Relaxed structures: Mg

Hydrostatic pressure was applied to Mg. The atoms and the lattice relaxed at each pressure.

Mg (P63/mmc), at 2 GPa, relaxed in RPBE (SIESTA):
{"group": "P6_3/mmc", "cell": {"a": 3.179, "c": 5.106}, "sites": [["Mg", "2c", "1/3", "2/3", 0.25]]}

Mg (P63/mmc), at 4 GPa, relaxed in PBEsol (our DFT code):
{"group": "P6_3/mmc", "cell": {"a": 3.095, "c": 4.959}, "sites": [["Mg", "2c", "1/3", "2/3", 0.25]]}

Mg (P63/mmc), at 4 GPa, relaxed in PBE (VASP):
{"group": "P6_3/mmc", "cell": {"a": 3.11, "c": 4.983}, "sites": [["Mg", "2c", "1/3", "2/3", 0.25]]}

Mg (P63/mmc), at 4 GPa, relaxed in RPBE (SIESTA):
{"group": "P6_3/mmc", "cell": {"a": 3.134, "c": 5.04}, "sites": [["Mg", "2c", "1/3", "2/3", 0.25]]}

Mg (P63/mmc), at 6 GPa, relaxed in PBEsol (our DFT code):
{"group": "P6_3/mmc", "cell": {"a": 3.058, "c": 4.9}, "sites": [["Mg", "2c", "1/3", "2/3", 0.25]]}

Mg (P63/mmc), at 6 GPa, relaxed in PBE (VASP):
{"group": "P6_3/mmc", "cell": {"a": 3.073, "c": 4.923}, "sites": [["Mg", "2c", "1/3", "2/3", 0.25]]}

Mg (P63/mmc), at 6 GPa, relaxed in RPBE (SIESTA):
{"group": "P6_3/mmc", "cell": {"a": 3.098, "c": 4.976}, "sites": [["Mg", "2c", "1/3", "2/3", 0.25]]}

Mg (P63/mmc), at 8 GPa, relaxed in PBEsol (our DFT code):
{"group": "P6_3/mmc", "cell": {"a": 3.026, "c": 4.849}, "sites": [["Mg", "2c", "1/3", "2/3", 0.25]]}

Mg (P63/mmc), at 8 GPa, relaxed in PBE (VASP):
{"group": "P6_3/mmc", "cell": {"a": 3.04, "c": 4.871}, "sites": [["Mg", "2c", "1/3", "2/3", 0.25]]}

Mg (P63/mmc), at 8 GPa, relaxed in RPBE (SIESTA):
{"group": "P6_3/mmc", "cell": {"a": 3.063, "c": 4.932}, "sites": [["Mg", "2c", "1/3", "2/3", 0.25]]}
